Relaxed structures: SrP

In SrP, every P atom was replaced by As or Sb. Each began in the structure of SrP, and the atoms and the lattice relaxed within its symmetry.

SrP (P-62m), relaxed in PBEsol (VASP):
{"group": "P-62m", "cell": {"a": 8.001, "c": 5.959}, "sites": [["P", "2e", 0, 0, 0.3117], ["P", "4h", "1/3", "2/3", 0.1935], ["Sr", "3f", 0, 0.3056, 0], ["Sr", "3g", 0, 0.6405, 0.5]]}

SrP (P-62m), relaxed in LDA (Quantum ESPRESSO):
{"group": "P-62m", "cell": {"a": 7.91, "c": 5.891}, "sites": [["P", "2e", 0, 0, 0.3107], ["P", "4h", "1/3", "2/3", 0.1948], ["Sr", "3f", 0, 0.3056, 0], ["Sr", "3g", 0, 0.6405, 0.5]]}

SrAs (P-62m), relaxed in PBEsol (VASP):
{"group": "P-62m", "cell": {"a": 8.255, "c": 6.091}, "sites": [["As", "2e", 0, 0, 0.2935], ["As", "4h", "1/3", "2/3", 0.212], ["Sr", "3f", 0, 0.3139, 0], ["Sr", "3g", 0, 0.6482, 0.5]]}

SrAs (P-62m), relaxed in LDA (Quantum ESPRESSO):
{"group": "P-62m", "cell": {"a": 8.156, "c": 6.014}, "sites": [["As", "2e", 0, 0, 0.2922], ["As", "4h", "1/3", "2/3", 0.2136], ["Sr", "3f", 0, 0.3142, 0], ["Sr", "3g", 0, 0.6485, 0.5]]}

SrSb (P-62m), relaxed in PBEsol (VASP) (doubtful):
{"group": "P-62m", "cell": {"a": 8.836, "c": 6.386}, "sites": [["Sb", "2e", 0, 0, 0.263], ["Sb", "4h", "1/3", "2/3", 0.2419], ["Sr", "3f", 0, 0.328, 0], ["Sr", "3g", 0, 0.6615, 0.5]]}

SrSb (P-62m), relaxed in LDA (Quantum ESPRESSO) (doubtful: the k-mesh, or the interpolation on it, may be too coarse):
{"group": "P-62m", "cell": {"a": 8.706, "c": 6.315}, "sites": [["Sb", "2e", 0, 0, 0.2629], ["Sb", "4h", "1/3", "2/3", 0.2421], ["Sr", "3f", 0, 0.328, 0], ["Sr", "3g", 0, 0.6614, 0.5]]}

SrAs (P-62m), held on the lattice of SrP, relaxed in PBEsol (VASP):
{"group": "P-62m", "cell": {"a": 7.996, "c": 5.969}, "sites": [["As", "2e", 0, 0, 0.2929], ["As", "4h", "1/3", "2/3", 0.2139], ["Sr", "3f", 0, 0.3124, 0], ["Sr", "3g", 0, 0.6467, 0.5]]}

SrAs (P-62m), held on the lattice of SrP, relaxed in LDA (Quantum ESPRESSO):
{"group": "P-62m", "cell": {"a": 7.905, "c": 5.903}, "sites": [["As", "2e", 0, 0, 0.2919], ["As", "4h", "1/3", "2/3", 0.2151], ["Sr", "3f", 0, 0.3127, 0], ["Sr", "3g", 0, 0.647, 0.5]]}
